Relaxed structures: Nb4InC2P

In Nb4InC2P, one P atom in 4 was replaced by S, Cl or As. All runs used one cell of 32 atoms, in which the atoms and the lattice relaxed.

Nb4InC2P (P-6m2), relaxed in PBEsol (VASP):
{"group": "P-6m2", "cell": {"a": 3.213, "c": 12.905}, "sites": [["C", "2i", "2/3", "1/3", 0.2708], ["In", "1a", 0, 0, 0], ["Nb", "2g", 0, 0, 0.3659], ["Nb", "2h", "1/3", "2/3", 0.1848], ["P", "1d", "1/3", "2/3", 0.5]]}

Nb4InC2P (P-6m2), relaxed in SOGGA (VASP):
{"group": "P-6m2", "cell": {"a": 3.198, "c": 12.913}, "sites": [["C", "2i", "2/3", "1/3", 0.2709], ["In", "1a", 0, 0, 0], ["Nb", "2g", 0, 0, 0.366], ["Nb", "2h", "1/3", "2/3", 0.1845], ["P", "1d", "1/3", "2/3", 0.5]]}

Nb4InC2P (P-6m2), relaxed in rVV10 (our DFT code):
{"group": "P-6m2", "cell": {"a": 3.276, "c": 13.058}, "sites": [["C", "2h", "1/3", "2/3", 0.271], ["In", "1a", 0, 0, 0], ["Nb", "2g", 0, 0, 0.3662], ["Nb", "2i", "2/3", "1/3", 0.1855], ["P", "1f", "2/3", "1/3", 0.5]]}

Nb4InC2P (P-6m2), relaxed in r2SCAN+D3(BJ) (our DFT code):
{"group": "P-6m2", "cell": {"a": 3.232, "c": 12.899}, "sites": [["C", "2i", "2/3", "1/3", 0.2708], ["In", "1a", 0, 0, 0], ["Nb", "2g", 0, 0, 0.3664], ["Nb", "2h", "1/3", "2/3", 0.1848], ["P", "1d", "1/3", "2/3", 0.5]]}

Nb4InC2P (P-6m2), relaxed in HSE06 (our DFT code):
{"group": "P-6m2", "cell": {"a": 3.229, "c": 12.9}, "sites": [["C", "2i", "2/3", "1/3", 0.2715], ["In", "1a", 0, 0, 0], ["Nb", "2g", 0, 0, 0.3663], ["Nb", "2h", "1/3", "2/3", 0.1864], ["P", "1d", "1/3", "2/3", 0.5]]}

S substituting for P in Nb4InC2P (P-6m2), 1 in 4, relaxed in r2SCAN (our DFT code):
{"group": "P-6m2", "cell": {"a": 6.502, "c": 12.936}, "sites": [["C", "2i", "2/3", "1/3", 0.2715], ["C", "6n", 0.1671, 0.3342, 0.2711], ["In", "1c", "1/3", "2/3", 0], ["In", "3j", 0.333, 0.1665, 0], ["Nb", "2g", 0, 0, 0.1859], ["Nb", "2h", "1/3", "2/3", 0.3666], ["Nb", "6n", 0.3352, 0.1676, 0.3653], ["Nb", "6n", 0.5003, 0.0005, 0.1859], ["P", "3k", 0.5004, 0.0008, 0.5], ["S", "1b", 0, 0, 0.5]]}

S substituting for P in Nb4InC2P (P-6m2), 1 in 4, relaxed in PBEsol (VASP):
{"group": "P-6m2", "cell": {"a": 6.425, "c": 12.908}, "sites": [["C", "2i", "2/3", "1/3", 0.2716], ["C", "6n", 0.1671, 0.3342, 0.2707], ["In", "1c", "1/3", "2/3", 0], ["In", "3j", 0.3331, 0.1666, 0], ["Nb", "2g", 0, 0, 0.1848], ["Nb", "2h", "1/3", "2/3", 0.3661], ["Nb", "6n", 0.3336, 0.1668, 0.3653], ["Nb", "6n", 0.5003, 0.0005, 0.1851], ["P", "3k", 0.5004, 0.0007, 0.5], ["S", "1b", 0, 0, 0.5]]}

S substituting for P in Nb4InC2P (P-6m2), 1 in 4, relaxed in SOGGA (VASP):
{"group": "P-6m2", "cell": {"a": 6.394, "c": 12.911}, "sites": [["C", "2i", "2/3", "1/3", 0.2717], ["C", "6n", 0.1671, 0.3342, 0.2708], ["In", "1c", "1/3", "2/3", 0], ["In", "3j", 0.3331, 0.1666, 0], ["Nb", "2g", 0, 0, 0.1845], ["Nb", "2h", "1/3", "2/3", 0.3662], ["Nb", "6n", 0.3332, 0.1666, 0.3654], ["Nb", "6n", 0.5003, 0.0005, 0.1849], ["P", "3k", 0.5004, 0.0008, 0.5], ["S", "1b", 0, 0, 0.5]]}

S substituting for P in Nb4InC2P (P-6m2), 1 in 4, relaxed in rVV10 (our DFT code):
{"group": "P-6m2", "cell": {"a": 6.553, "c": 13.062}, "sites": [["C", "2i", "2/3", "1/3", 0.2712], ["C", "6n", 0.1671, 0.3342, 0.2709], ["In", "1c", "1/3", "2/3", 0], ["In", "3j", 0.3329, 0.1665, 0], ["Nb", "2g", 0, 0, 0.1856], ["Nb", "2h", "1/3", "2/3", 0.3664], ["Nb", "6n", 0.3355, 0.1677, 0.365], ["Nb", "6n", 0.5002, 0.0003, 0.1855], ["P", "3k", 0.5005, 0.0009, 0.5], ["S", "1b", 0, 0, 0.5]]}

S substituting for P in Nb4InC2P (P-6m2), 1 in 4, relaxed in r2SCAN+D3(BJ) (our DFT code):
{"group": "P-6m2", "cell": {"a": 6.466, "c": 12.893}, "sites": [["C", "2i", "2/3", "1/3", 0.2713], ["C", "6n", 0.1671, 0.3342, 0.2708], ["In", "1c", "1/3", "2/3", 0], ["In", "3j", 0.333, 0.1665, 0], ["Nb", "2g", 0, 0, 0.185], ["Nb", "2h", "1/3", "2/3", 0.3666], ["Nb", "6n", 0.3349, 0.1674, 0.3654], ["Nb", "6n", 0.5003, 0.0005, 0.1851], ["P", "3k", 0.5004, 0.0008, 0.5], ["S", "1b", 0, 0, 0.5]]}

S substituting for P in Nb4InC2P (P-6m2), 1 in 4, relaxed in HSE06 (our DFT code):
{"group": "P-6m2", "cell": {"a": 6.457, "c": 12.901}, "sites": [["C", "2i", "2/3", "1/3", 0.272], ["C", "6n", 0.1672, 0.3344, 0.2714], ["In", "1c", "1/3", "2/3", 0], ["In", "3j", 0.333, 0.1665, 0], ["Nb", "2g", 0, 0, 0.1866], ["Nb", "2h", "1/3", "2/3", 0.3666], ["Nb", "6n", 0.3345, 0.1673, 0.3655], ["Nb", "6n", 0.5003, 0.0007, 0.1867], ["P", "3k", 0.5005, 0.0009, 0.5], ["S", "1b", 0, 0, 0.5]]}

Cl substituting for P in Nb4InC2P (P-6m2), 1 in 4, relaxed in r2SCAN (our DFT code):
{"group": "P-6m2", "cell": {"a": 6.503, "c": 12.996}, "sites": [["C", "2i", "2/3", "1/3", 0.2683], ["C", "6n", 0.1673, 0.3346, 0.2711], ["Cl", "1b", 0, 0, 0.5], ["In", "1c", "1/3", "2/3", 0], ["In", "3j", 0.332, 0.166, 0], ["Nb", "2g", 0, 0, 0.1856], ["Nb", "2h", "1/3", "2/3", 0.3671], ["Nb", "6n", 0.0014, 0.5007, 0.1846], ["Nb", "6n", 0.3443, 0.1722, 0.3615], ["P", "3k", 0.5022, 0.0045, 0.5]]}

Cl substituting for P in Nb4InC2P (P-6m2), 1 in 4, relaxed in PBEsol (VASP):
{"group": "P-6m2", "cell": {"a": 6.423, "c": 12.964}, "sites": [["C", "2i", "2/3", "1/3", 0.2692], ["C", "6n", 0.1674, 0.3348, 0.2704], ["Cl", "1b", 0, 0, 0.5], ["In", "1c", "1/3", "2/3", 0], ["In", "3j", 0.3325, 0.1663, 0], ["Nb", "2g", 0, 0, 0.1844], ["Nb", "2h", "1/3", "2/3", 0.3665], ["Nb", "6n", 0.0009, 0.5005, 0.1839], ["Nb", "6n", 0.3408, 0.1704, 0.3619], ["P", "3k", 0.502, 0.004, 0.5]]}

Cl substituting for P in Nb4InC2P (P-6m2), 1 in 4, relaxed in SOGGA (VASP):
{"group": "P-6m2", "cell": {"a": 6.392, "c": 12.962}, "sites": [["C", "2i", "2/3", "1/3", 0.2695], ["C", "6n", 0.1674, 0.3348, 0.2705], ["Cl", "1b", 0, 0, 0.5], ["In", "1c", "1/3", "2/3", 0], ["In", "3j", 0.3327, 0.1663, 0], ["Nb", "2g", 0, 0, 0.1842], ["Nb", "2h", "1/3", "2/3", 0.3666], ["Nb", "6n", 0.0008, 0.5004, 0.1838], ["Nb", "6n", 0.3401, 0.17, 0.3621], ["P", "3k", 0.5021, 0.0042, 0.5]]}

Cl substituting for P in Nb4InC2P (P-6m2), 1 in 4, relaxed in rVV10 (our DFT code):
{"group": "P-6m2", "cell": {"a": 6.553, "c": 13.126}, "sites": [["C", "2i", "2/3", "1/3", 0.268], ["C", "6n", 0.1672, 0.3345, 0.2709], ["Cl", "1b", 0, 0, 0.5], ["In", "1c", "1/3", "2/3", 0], ["In", "3j", 0.3319, 0.166, 0], ["Nb", "2g", 0, 0, 0.1854], ["Nb", "2h", "1/3", "2/3", 0.3667], ["Nb", "6n", 0.0018, 0.5009, 0.1842], ["Nb", "6n", 0.3444, 0.1722, 0.3613], ["P", "3k", 0.5022, 0.0043, 0.5]]}

Cl substituting for P in Nb4InC2P (P-6m2), 1 in 4, relaxed in r2SCAN+D3(BJ) (our DFT code):
{"group": "P-6m2", "cell": {"a": 6.466, "c": 12.95}, "sites": [["C", "2i", "2/3", "1/3", 0.2684], ["C", "6n", 0.1673, 0.3346, 0.2707], ["Cl", "1b", 0, 0, 0.5], ["In", "1c", "1/3", "2/3", 0], ["In", "3j", 0.3321, 0.166, 0], ["Nb", "2g", 0, 0, 0.1848], ["Nb", "2h", "1/3", "2/3", 0.367], ["Nb", "6n", 0.0012, 0.5006, 0.1839], ["Nb", "6n", 0.3434, 0.1717, 0.3618], ["P", "3k", 0.5021, 0.0041, 0.5]]}

Cl substituting for P in Nb4InC2P (P-6m2), 1 in 4, relaxed in HSE06 (our DFT code):
{"group": "P-6m2", "cell": {"a": 6.455, "c": 12.967}, "sites": [["C", "2i", "2/3", "1/3", 0.2691], ["C", "6n", 0.1675, 0.335, 0.2713], ["Cl", "1b", 0, 0, 0.5], ["In", "1c", "1/3", "2/3", 0], ["In", "3j", 0.3322, 0.1661, 0], ["Nb", "2g", 0, 0, 0.1862], ["Nb", "2h", "1/3", "2/3", 0.3671], ["Nb", "6n", 0.0009, 0.5004, 0.1855], ["Nb", "6n", 0.3429, 0.1715, 0.3618], ["P", "3k", 0.5023, 0.0046, 0.5]]}

As substituting for P in Nb4InC2P (P-6m2), 1 in 4, relaxed in r2SCAN (our DFT code):
{"group": "P-6m2", "cell": {"a": 6.513, "c": 12.97}, "sites": [["As", "1b", 0, 0, 0.5], ["C", "2i", "2/3", "1/3", 0.2686], ["C", "6n", 0.167, 0.3339, 0.2706], ["In", "1c", "1/3", "2/3", 0], ["In", "3j", 0.3323, 0.1662, 0], ["Nb", "2g", 0, 0, 0.1857], ["Nb", "2h", "1/3", "2/3", 0.3661], ["Nb", "6n", 0.001, 0.5005, 0.1846], ["Nb", "6n", 0.3387, 0.1693, 0.3639], ["P", "3k", 0.5007, 0.0015, 0.5]]}

As substituting for P in Nb4InC2P (P-6m2), 1 in 4, relaxed in PBEsol (VASP):
{"group": "P-6m2", "cell": {"a": 6.437, "c": 12.95}, "sites": [["As", "1b", 0, 0, 0.5], ["C", "2i", "2/3", "1/3", 0.2682], ["C", "6n", 0.167, 0.334, 0.2703], ["In", "1c", "1/3", "2/3", 0], ["In", "3j", 0.3323, 0.1662, 0], ["Nb", "2g", 0, 0, 0.1848], ["Nb", "2h", "1/3", "2/3", 0.3657], ["Nb", "6n", 0.0011, 0.5006, 0.1836], ["Nb", "6n", 0.3385, 0.1693, 0.3634], ["P", "3k", 0.5009, 0.0018, 0.5]]}

As substituting for P in Nb4InC2P (P-6m2), 1 in 4, relaxed in SOGGA (VASP):
{"group": "P-6m2", "cell": {"a": 6.404, "c": 12.959}, "sites": [["As", "1b", 0, 0, 0.5], ["C", "2i", "2/3", "1/3", 0.2682], ["C", "6n", 0.167, 0.3341, 0.2703], ["In", "1c", "1/3", "2/3", 0], ["In", "3j", 0.3324, 0.1662, 0], ["Nb", "2g", 0, 0, 0.1844], ["Nb", "2h", "1/3", "2/3", 0.3658], ["Nb", "6n", 0.0012, 0.5006, 0.1833], ["Nb", "6n", 0.3384, 0.1692, 0.3633], ["P", "3k", 0.501, 0.0019, 0.5]]}

As substituting for P in Nb4InC2P (P-6m2), 1 in 4, relaxed in rVV10 (our DFT code):
{"group": "P-6m2", "cell": {"a": 6.563, "c": 13.104}, "sites": [["As", "1b", 0, 0, 0.5], ["C", "2i", "2/3", "1/3", 0.2681], ["C", "6n", 0.1669, 0.3339, 0.2704], ["In", "1c", "1/3", "2/3", 0], ["In", "3j", 0.3324, 0.1662, 0], ["Nb", "2g", 0, 0, 0.1854], ["Nb", "2h", "1/3", "2/3", 0.3659], ["Nb", "6n", 0.0013, 0.5006, 0.1842], ["Nb", "6n", 0.3391, 0.1695, 0.3634], ["P", "3k", 0.5008, 0.0017, 0.5]]}

As substituting for P in Nb4InC2P (P-6m2), 1 in 4, relaxed in r2SCAN+D3(BJ) (our DFT code):
{"group": "P-6m2", "cell": {"a": 6.476, "c": 12.932}, "sites": [["As", "1b", 0, 0, 0.5], ["C", "2i", "2/3", "1/3", 0.2682], ["C", "6n", 0.167, 0.3339, 0.2703], ["In", "1c", "1/3", "2/3", 0], ["In", "3j", 0.3323, 0.1662, 0], ["Nb", "2g", 0, 0, 0.1848], ["Nb", "2h", "1/3", "2/3", 0.3661], ["Nb", "6n", 0.001, 0.5005, 0.1837], ["Nb", "6n", 0.3386, 0.1693, 0.3639], ["P", "3k", 0.5007, 0.0015, 0.5]]}

As substituting for P in Nb4InC2P (P-6m2), 1 in 4, relaxed in HSE06 (our DFT code):
{"group": "P-6m2", "cell": {"a": 6.47, "c": 12.932}, "sites": [["As", "1b", 0, 0, 0.5], ["C", "2i", "2/3", "1/3", 0.2691], ["C", "6n", 0.167, 0.334, 0.2709], ["In", "1c", "1/3", "2/3", 0], ["In", "3j", 0.3324, 0.1662, 0], ["Nb", "2g", 0, 0, 0.1864], ["Nb", "2h", "1/3", "2/3", 0.3661], ["Nb", "6n", 0.0009, 0.5005, 0.1854], ["Nb", "6n", 0.3383, 0.1692, 0.3639], ["P", "3k", 0.5007, 0.0015, 0.5]]}
